Orthorhombic Sn2Ge2SeTe3 from first principles

The starting structure is that of GeTe (Fm-3m), with 1/4 of the Te replaced by Se and 1/2 of the Ge replaced by Sn in one ordered arrangement.

Method
We optimised the atoms and lattice with plane-wave r2SCAN in VASP, keeping the symmetry. For comparison we relaxed it with PBEsol (VASP) and the machine-learned potential PET-OMAD-S.

Computing times, on virtual CPUs of a shared AMD EPYC server
Method | k-points | One run
r2SCAN (VASP) | 6×6×9 | not given
r2SCAN (GPAW) | 6×6×9 | 7.4 min on 8 CPUs
PBEsol (VASP) | 6×6×9 | not given
TASK (GPAW) | 6×6×9 | 7.1 min on 4 CPUs
mBJ (VASP) | 6×6×9 | not given
PET-OMAD-S | n/a | under 1 s on 1 CPU
One run is the wall time to compute the 8-atom cell from scratch, at fixed geometry with those k-points, plus any analysis of its bands, orbitals and charges, which differs between methods.

A machine-learned potential finds that this structure, once disturbed, distorts and gains at least 30 meV per atom.

Properties
Formation energy (eV/atom): r2SCAN gives −0.135, PBEsol gives −0.196, PET-OMAD-S gives −0.206
Volume per atom (Å³): r2SCAN gives 28.27, PBEsol gives 27.30, PET-OMAD-S gives 27.23
Bulk modulus (GPa): PET-OMAD-S gives 51

It has no band gap in r2SCAN.

Stability
At 0 K, PET-OMAD-S finds it unstable, with imaginary vibration at the zone centre (down to 91i cm⁻¹).

Structure
The crystal is orthorhombic (Cmmm). Its primitive cell in fractional coordinates:
a, b, c = 7.485, 7.485, 4.295 Å; α, β, γ = 90°, 90°, 110.01°
Ge 0.7505 0.2495 0.5
Ge 0.2495 0.7505 0.5
Se 0.5 0.5 0.5
Sn 0.7353 0.7353 0
Sn 0.2647 0.2647 0
Te 0 0.5 0
Te 0.5 0 0
Te 0 0 0.5

Sn has 2 Se at 2.95 and 4 Te at 3.07 to 3.13 Å; Ge has 1 Se at 3.07 and 5 Te at 3.04 to 3.06 Å.